Relaxed structures: Zr2AlC

In Zr2AlC, one C atom in 8 was replaced by B, N or S. All runs used one cell of 32 atoms, in which the atoms and the lattice relaxed.

B substituting for C in Zr2AlC (P63/mmc), 1 in 8, relaxed in PBEsol (VASP):
{"group": "P-3m1", "cell": {"a": 6.602, "c": 14.551}, "sites": [["Al", "2d", "1/3", "2/3", 0.2519], ["Al", "6i", 0.1715, 0.3429, 0.7495], ["B", "1a", 0, 0, 0], ["C", "1b", 0, 0, 0.5], ["C", "3e", 0, 0.5, 0], ["C", "3f", 0, 0.5, 0.5], ["Zr", "2d", "1/3", "2/3", 0.5854], ["Zr", "2d", "1/3", "2/3", 0.9146], ["Zr", "6i", 0.1665, 0.3331, 0.4136], ["Zr", "6i", 0.1697, 0.3395, 0.088]]}

N substituting for C in Zr2AlC (P63/mmc), 1 in 8, relaxed in PBEsol (VASP):
{"group": "P-3m1", "cell": {"a": 6.57, "c": 14.468}, "sites": [["Al", "2d", "1/3", "2/3", 0.2488], ["Al", "6i", 0.1643, 0.3286, 0.7503], ["C", "1b", 0, 0, 0.5], ["C", "3e", 0, 0.5, 0], ["C", "3f", 0, 0.5, 0.5], ["N", "1a", 0, 0, 0], ["Zr", "2d", "1/3", "2/3", 0.5871], ["Zr", "2d", "1/3", "2/3", 0.9126], ["Zr", "6i", 0.1659, 0.3319, 0.0859], ["Zr", "6i", 0.1667, 0.3334, 0.4134]]}

S substituting for C in Zr2AlC (P63/mmc), 1 in 8, relaxed in PBEsol (VASP):
{"group": "P-3m1", "cell": {"a": 6.643, "c": 14.449}, "sites": [["Al", "2d", "1/3", "2/3", 0.2544], ["Al", "6i", 0.171, 0.3419, 0.749], ["C", "1b", 0, 0, 0.5], ["C", "3e", 0, 0.5, 0], ["C", "3f", 0, 0.5, 0.5], ["S", "1a", 0, 0, 0], ["Zr", "2d", "1/3", "2/3", 0.5854], ["Zr", "2d", "1/3", "2/3", 0.9133], ["Zr", "6i", 0.1663, 0.3326, 0.4133], ["Zr", "6i", 0.1759, 0.3517, 0.0921]]}
